Trigonal Pt3ZrTeSe7 from first principles

The starting structure is that of PtSe2 (P-3m1), with 1/8 of the Se replaced by Te and 1/4 of the Pt replaced by Zr in one ordered arrangement.

How was it computed?
VASP relaxed the cell in r2SCAN+D3(BJ), with PBE PAW potentials (Se, Zr_sv, Te, Pt), a 450 eV cutoff, Gaussian smearing of 0.1 eV. That geometry also served for the hybrid HSE06+D3(BJ) (VASP). A copy was also relaxed with rev-vdW-DF2 (VASP).

Computing times, on virtual CPUs of a shared Intel Xeon server
Method | k-points | One run
r2SCAN+D3(BJ) (VASP) | 10×10×2 | not given
r2SCAN+D3(BJ) (GPAW) | 10×10×2 | 17 min on 8 CPUs
rev-vdW-DF2 (VASP) | 10×10×2 | not given
MS1 (VASP) | 10×10×2 | not given
HSE06+D3(BJ) (VASP) | 10×10×2 | not given
One run is the wall time to compute the 12-atom cell from scratch, at fixed geometry with those k-points, plus any analysis of its bands, orbitals and charges, which differs between methods. HSE06+D3(BJ) (VASP) takes its exact exchange from every second k-point along each axis.

HSE06+D3(BJ) tends to make a metal's bands too wide and its moments too large, so a GGA is often nearer to measurement. The density of states is a broadened average over interpolated bands, and can be 20% or more from the value at the Fermi level itself.

What does the calculation predict?
Property | r2SCAN+D3(BJ) | HSE06+D3(BJ) | rev-vdW-DF2
Formation energy (eV/atom) | −0.711 | n/a | −0.608
Volume per atom (Å³) | 22.78 | n/a | 22.50
Density of states within 0.4 eV of E_F (states/eV per atom) | 0.22 | 0.12 | 0.32

It has no band gap in r2SCAN+D3(BJ), and the states at the Fermi level are mainly Se p, Pt d and Zr d. It has none in HSE06+D3(BJ) either. The tight-binding model GFN1-xTB disagrees on the density of states within 0.4 eV of E_F, giving 0.54 states/eV per atom.

Where are the atoms?
The crystal is trigonal (P3m1). Its primitive cell in POSCAR format:
Pt3ZrTeSe7
1.0
1.8877 0 3.2696
1.8877 0 -3.2696
0 22.1472 0
Se Zr Te Pt
7 1 1 3
Direct
0.6667 0.3333 0.1803
0.3333 0.6667 0.0655
0.6667 0.3333 0.4244
0.3333 0.6667 0.2951
0.6667 0.3333 0.6971
0.3333 0.6667 0.5668
0.6667 0.3333 0.9505
0 0 0.4958
0.3333 0.6667 0.8222
0 0 0.0079
0 0 0.2374
0 0 0.7572